Relaxed structures: Pb6S5Se

A uniaxial stress strained Pb6S5Se along [100]. Positive strain is tensile. Indices refer to the conventional cell of the ordered crystal (C2/m). On the cubic axes of the simpler crystal in which S and Se aren't told apart, [100] is of the type <211>. The atoms and the rest of the lattice relaxed, so that the only stress is the imposed one.

Pb6S5Se (C2/m), -1.6% uniaxial strain along [100], relaxed in HSE06 (VASP):
{"group": "C2/m", "cell": {"a": 7.229, "b": 12.788, "c": 7.396, "beta": 109.52}, "sites": [["Pb", "4i", 0.2458, 0.5, 0.2556], ["Pb", "8j", 0.2462, 0.3303, 0.7483], ["S", "2d", 0, 0.5, 0.5], ["S", "4g", 0, 0.3318, 0], ["S", "4h", 0, 0.1638, 0.5], ["Se", "2a", 0, 0, 0]]}

Pb6S5Se (C2/m), -1.6% uniaxial strain along [100], relaxed in PBEsol (VASP):
{"group": "C2/m", "cell": {"a": 7.155, "b": 12.647, "c": 7.324, "beta": 109.56}, "sites": [["Pb", "4i", 0.2448, 0.5, 0.2541], ["Pb", "8j", 0.2458, 0.3302, 0.7473], ["S", "2d", 0, 0.5, 0.5], ["S", "4g", 0, 0.3321, 0], ["S", "4h", 0, 0.1637, 0.5], ["Se", "2a", 0, 0, 0]]}

Pb6S5Se (C2/m), -1.6% uniaxial strain along [100], relaxed in r2SCAN (VASP):
{"group": "C2/m", "cell": {"a": 7.242, "b": 12.803, "c": 7.408, "beta": 109.53}, "sites": [["Pb", "4i", 0.2455, 0.5, 0.255], ["Pb", "8j", 0.2461, 0.3303, 0.748], ["S", "2d", 0, 0.5, 0.5], ["S", "4g", 0, 0.3319, 0], ["S", "4h", 0, 0.1638, 0.5], ["Se", "2a", 0, 0, 0]]}

Pb6S5Se (C2/m), -0.8% uniaxial strain along [100], relaxed in HSE06 (VASP):
{"group": "C2/m", "cell": {"a": 7.288, "b": 12.762, "c": 7.373, "beta": 109.5}, "sites": [["Pb", "4i", 0.2459, 0.5, 0.2554], ["Pb", "8j", 0.2461, 0.3303, 0.7483], ["S", "2d", 0, 0.5, 0.5], ["S", "4g", 0, 0.3319, 0], ["S", "4h", 0, 0.164, 0.5], ["Se", "2a", 0, 0, 0]]}

Pb6S5Se (C2/m), -0.8% uniaxial strain along [100], relaxed in PBEsol (VASP):
{"group": "C2/m", "cell": {"a": 7.213, "b": 12.625, "c": 7.297, "beta": 109.53}, "sites": [["Pb", "4i", 0.245, 0.5, 0.2541], ["Pb", "8j", 0.2457, 0.3302, 0.7473], ["S", "2d", 0, 0.5, 0.5], ["S", "4g", 0, 0.3322, 0], ["S", "4h", 0, 0.1638, 0.5], ["Se", "2a", 0, 0, 0]]}

Pb6S5Se (C2/m), -0.8% uniaxial strain along [100], relaxed in r2SCAN (VASP):
{"group": "C2/m", "cell": {"a": 7.3, "b": 12.777, "c": 7.384, "beta": 109.51}, "sites": [["Pb", "4i", 0.2455, 0.5, 0.2549], ["Pb", "8j", 0.2461, 0.3303, 0.7479], ["S", "2d", 0, 0.5, 0.5], ["S", "4g", 0, 0.332, 0], ["S", "4h", 0, 0.164, 0.5], ["Se", "2a", 0, 0, 0]]}

Pb6S5Se (C2/m), +0.8% uniaxial strain along [100], relaxed in HSE06 (VASP):
{"group": "C2/m", "cell": {"a": 7.405, "b": 12.716, "c": 7.329, "beta": 109.52}, "sites": [["Pb", "4i", 0.246, 0.5, 0.2552], ["Pb", "8j", 0.2459, 0.3303, 0.7481], ["S", "2d", 0, 0.5, 0.5], ["S", "4g", 0, 0.3322, 0], ["S", "4h", 0, 0.1643, 0.5], ["Se", "2a", 0, 0, 0]]}

Pb6S5Se (C2/m), +0.8% uniaxial strain along [100], relaxed in PBEsol (VASP):
{"group": "C2/m", "cell": {"a": 7.33, "b": 12.577, "c": 7.248, "beta": 109.5}, "sites": [["Pb", "4i", 0.2452, 0.5, 0.2541], ["Pb", "8j", 0.2456, 0.3302, 0.7473], ["S", "2d", 0, 0.5, 0.5], ["S", "4g", 0, 0.3324, 0], ["S", "4h", 0, 0.164, 0.5], ["Se", "2a", 0, 0, 0]]}

Pb6S5Se (C2/m), +0.8% uniaxial strain along [100], relaxed in r2SCAN (VASP):
{"group": "C2/m", "cell": {"a": 7.418, "b": 12.73, "c": 7.338, "beta": 109.51}, "sites": [["Pb", "4i", 0.2457, 0.5, 0.2548], ["Pb", "8j", 0.2459, 0.3303, 0.7478], ["S", "2d", 0, 0.5, 0.5], ["S", "4g", 0, 0.3323, 0], ["S", "4h", 0, 0.1642, 0.5], ["Se", "2a", 0, 0, 0]]}

Pb6S5Se (C2/m), +1.6% uniaxial strain along [100], relaxed in HSE06 (VASP):
{"group": "C2/m", "cell": {"a": 7.464, "b": 12.695, "c": 7.308, "beta": 109.56}, "sites": [["Pb", "4i", 0.246, 0.5, 0.255], ["Pb", "8j", 0.2458, 0.3303, 0.748], ["S", "2d", 0, 0.5, 0.5], ["S", "4g", 0, 0.3323, 0], ["S", "4h", 0, 0.1644, 0.5], ["Se", "2a", 0, 0, 0]]}

Pb6S5Se (C2/m), +1.6% uniaxial strain along [100], relaxed in PBEsol (VASP):
{"group": "C2/m", "cell": {"a": 7.388, "b": 12.556, "c": 7.223, "beta": 109.51}, "sites": [["Pb", "4i", 0.2453, 0.5, 0.254], ["Pb", "8j", 0.2455, 0.3302, 0.7472], ["S", "2d", 0, 0.5, 0.5], ["S", "4g", 0, 0.3325, 0], ["S", "4h", 0, 0.1641, 0.5], ["Se", "2a", 0, 0, 0]]}

Pb6S5Se (C2/m), +1.6% uniaxial strain along [100], relaxed in r2SCAN (VASP):
{"group": "C2/m", "cell": {"a": 7.477, "b": 12.709, "c": 7.315, "beta": 109.54}, "sites": [["Pb", "4i", 0.2458, 0.5, 0.2547], ["Pb", "8j", 0.2457, 0.3303, 0.7478], ["S", "2d", 0, 0.5, 0.5], ["S", "4g", 0, 0.3324, 0], ["S", "4h", 0, 0.1643, 0.5], ["Se", "2a", 0, 0, 0]]}

Pb6S5Se (C2/m), +1.6% uniaxial strain along [100], other dimensions held, relaxed in HSE06 (VASP):
{"group": "C2/m", "cell": {"a": 7.464, "b": 12.751, "c": 7.362, "beta": 109.86}, "sites": [["Pb", "4i", 0.246, 0.5, 0.2552], ["Pb", "8j", 0.2458, 0.3303, 0.7481], ["S", "2d", 0, 0.5, 0.5], ["S", "4g", 0, 0.3322, 0], ["S", "4h", 0, 0.1644, 0.5], ["Se", "2a", 0, 0, 0]]}

Pb6S5Se (C2/m), +1.6% uniaxial strain along [100], other dimensions held, relaxed in PBEsol (VASP):
{"group": "C2/m", "cell": {"a": 7.388, "b": 12.603, "c": 7.285, "beta": 109.81}, "sites": [["Pb", "4i", 0.2453, 0.5, 0.2542], ["Pb", "8j", 0.2456, 0.3302, 0.7474], ["S", "2d", 0, 0.5, 0.5], ["S", "4g", 0, 0.3324, 0], ["S", "4h", 0, 0.1641, 0.5], ["Se", "2a", 0, 0, 0]]}

Pb6S5Se (C2/m), +1.6% uniaxial strain along [100], other dimensions held, relaxed in r2SCAN (VASP):
{"group": "C2/m", "cell": {"a": 7.477, "b": 12.754, "c": 7.375, "beta": 109.79}, "sites": [["Pb", "4i", 0.2457, 0.5, 0.2547], ["Pb", "8j", 0.2457, 0.3302, 0.7478], ["S", "2d", 0, 0.5, 0.5], ["S", "4g", 0, 0.3323, 0], ["S", "4h", 0, 0.1643, 0.5], ["Se", "2a", 0, 0, 0]]}
